Relaxed structures: AuAg2In

In AuAg2In, every Ag atom was replaced by Cu or Pd. Each began in the structure of AuAg2In, and the atoms and the lattice relaxed within its symmetry.

AuAg2In (P3m1), relaxed in PBEsol (our DFT code):
{"group": "P3m1", "cell": {"a": 2.993, "c": 9.341}, "sites": [["Ag", "1a", 0, 0, 0.8758], ["Ag", "1c", "2/3", "1/3", 0.1185], ["Au", "1c", "2/3", "1/3", 0.6304], ["In", "1a", 0, 0, 0.3753]]}

AuAg2In (P3m1), relaxed in rVV10 (VASP):
{"group": "P3m1", "cell": {"a": 3.09, "c": 9.618}, "sites": [["Ag", "1a", 0, 0, 0.876], ["Ag", "1c", "2/3", "1/3", 0.1166], ["Au", "1c", "2/3", "1/3", 0.6319], ["In", "1a", 0, 0, 0.3755]]}

AuCu2In (P3m1), unstable to distortion according to a learned potential, relaxed in rVV10 (VASP):
{"group": "P3m1", "cell": {"a": 3.013, "c": 8.746}, "sites": [["Au", "1c", "2/3", "1/3", 0.6498], ["Cu", "1a", 0, 0, 0.8921], ["Cu", "1c", "2/3", "1/3", 0.1007], ["In", "1a", 0, 0, 0.3574]]}

AuCu2In (P3m1), unstable to distortion according to a learned potential, relaxed in r2SCAN (our DFT code):
{"group": "P3m1", "cell": {"a": 2.945, "c": 8.562}, "sites": [["Au", "1c", "2/3", "1/3", 0.6485], ["Cu", "1a", 0, 0, 0.8914], ["Cu", "1c", "2/3", "1/3", 0.1023], ["In", "1a", 0, 0, 0.3578]]}

AuPd2In (P3m1), relaxed in PBEsol (our DFT code):
{"group": "P3m1", "cell": {"a": 2.973, "c": 8.799}, "sites": [["Au", "1c", "2/3", "1/3", 0.629], ["In", "1a", 0, 0, 0.3645], ["Pd", "1a", 0, 0, 0.8798], ["Pd", "1c", "2/3", "1/3", 0.1267]]}

AuPd2In (P3m1), relaxed in rVV10 (VASP):
{"group": "P3m1", "cell": {"a": 3.08, "c": 8.959}, "sites": [["Au", "1c", "2/3", "1/3", 0.6296], ["In", "1a", 0, 0, 0.3638], ["Pd", "1a", 0, 0, 0.8801], ["Pd", "1c", "2/3", "1/3", 0.1266]]}

AuPd2In (P3m1), relaxed in r2SCAN (our DFT code):
{"group": "P3m1", "cell": {"a": 3.035, "c": 8.717}, "sites": [["Au", "1c", "2/3", "1/3", 0.6278], ["In", "1a", 0, 0, 0.3647], ["Pd", "1a", 0, 0, 0.8791], ["Pd", "1c", "2/3", "1/3", 0.1284]]}

AuCu2In (P3m1), held on the lattice of AuAg2In, relaxed in PBEsol (our DFT code):
{"group": "P3m1", "cell": {"a": 2.993, "c": 9.343}, "sites": [["Au", "1c", "2/3", "1/3", 0.6633], ["Cu", "1a", 0, 0, 0.8907], ["Cu", "1c", "2/3", "1/3", 0.0912], ["In", "1a", 0, 0, 0.3548]]}

AuCu2In (P3m1), held on the lattice of AuAg2In, relaxed in rVV10 (VASP):
{"group": "P3m1", "cell": {"a": 3.09, "c": 9.619}, "sites": [["Au", "1c", "2/3", "1/3", 0.6704], ["Cu", "1a", 0, 0, 0.8934], ["Cu", "1c", "2/3", "1/3", 0.0861], ["In", "1a", 0, 0, 0.3501]]}

AuCu2In (P3m1), held on the lattice of AuAg2In, relaxed in r2SCAN (our DFT code):
{"group": "P3m1", "cell": {"a": 3.031, "c": 9.43}, "sites": [["Au", "1c", "2/3", "1/3", 0.6741], ["Cu", "1a", 0, 0, 0.8946], ["Cu", "1c", "2/3", "1/3", 0.0881], ["In", "1a", 0, 0, 0.3431]]}
